Relaxed structures: CaS

One point defect at a time was put into strained CaS: S vacancy; Ca vacancy; Ca interstitial. The perfect cell has 32 atoms. Its lattice was held, and the atoms relaxed.

A neutral S vacancy in CaS (R-3m), under +1.2% of biaxial strain in the (111) plane, 32-atom cell, relaxed in PBE (VASP):
{"group": "R-3m", "cell": {"a": 16.344, "c": 9.828}, "sites": [["Ca", "3a", 0, 0, 0], ["Ca", "9e", 0, 0.5, 0], ["Ca", "18f", 0, 0.25, 0], ["Ca", "18h", 0.0833, 0.1666, 0.6664], ["S", "9d", 0, 0.5, 0.5], ["S", "18g", 0, 0.2499, 0.5], ["S", "18h", 0.0832, 0.1664, 0.1672]]}

A neutral Ca vacancy in CaS (R-3m), under +1.2% of biaxial strain in the (111) plane, 32-atom cell, spin-polarized, relaxed in PBE (VASP):
{"group": "R-3m", "cell": {"a": 16.344, "c": 9.828}, "sites": [["Ca", "9e", 0, 0.5, 0], ["Ca", "18f", 0, 0.2478, 0], ["Ca", "18h", 0.0822, 0.1645, 0.6709], ["S", "3b", 0, 0, 0.5], ["S", "9d", 0, 0.5, 0.5], ["S", "18g", 0, 0.2497, 0.5], ["S", "18h", 0.0862, 0.1724, 0.1716]]}

A neutral Ca interstitial in CaS (R-3m), under +1.2% of biaxial strain in the (111) plane, 32-atom cell, relaxed in PBE (VASP):
{"group": "R3m", "cell": {"a": 16.344, "c": 9.828}, "sites": [["Ca", "3a", 0, 0, 0.2504], ["Ca", "3a", 0, 0, 0.9536], ["Ca", "9b", 0.0016, 0.5008, 0.0046], ["Ca", "9b", 0.0848, 0.1695, 0.6631], ["Ca", "9b", 0.1965, 0.0982, 0.348], ["Ca", "18c", 0.086, 0.4162, 0.6661], ["S", "3a", 0, 0, 0.509], ["S", "9b", 0.005, 0.5025, 0.4991], ["S", "9b", 0.0852, 0.1704, 0.1648], ["S", "9b", 0.169, 0.0845, 0.8268], ["S", "18c", 0.0798, 0.4127, 0.1701]]}
